Relaxed structures: MgZnO2

In MgZnO2 at 12 GPa, every Mg atom was replaced by Cu or Cd. Each began in the structure of MgZnO2, and the atoms and the lattice relaxed at 12 GPa within its symmetry.

CuZnO2 (Cm), at 12 GPa, relaxed in PBEsol:
{"group": "Cm", "cell": {"a": 11.585, "b": 3.061, "c": 5.384, "beta": 116.71}, "sites": [["Cu", "2a", 0.005, 0, 0.684], ["Cu", "2a", 0.2579, 0, 0.5763], ["O", "2a", 0.1858, 0.5, 0.3468], ["O", "2a", 0.1873, 0, 0.84], ["O", "2a", 0.4344, 0.5, 0.2786], ["O", "2a", 0.4371, 0, 0.7789], ["Zn", "2a", 0.0022, 0.5, 0.1794], ["Zn", "2a", 0.251, 0.5, 0.0765]]}

CdZnO2 (Cm), at 12 GPa, relaxed in PBEsol:
{"group": "Cm", "cell": {"a": 11.981, "b": 3.278, "c": 5.877, "beta": 119.03}, "sites": [["Cd", "2a", 0.2696, 0.5, 0.0969], ["Cd", "2a", 0.4896, 0.5, 0.6677], ["O", "2a", 0.0508, 0, 0.378], ["O", "2a", 0.0677, 0.5, 0.9216], ["O", "2a", 0.2849, 0.5, 0.4738], ["O", "2a", 0.3272, 0, 0.9492], ["Zn", "2a", 0.0124, 0.5, 0.1743], ["Zn", "2a", 0.2372, 0, 0.5778]]}
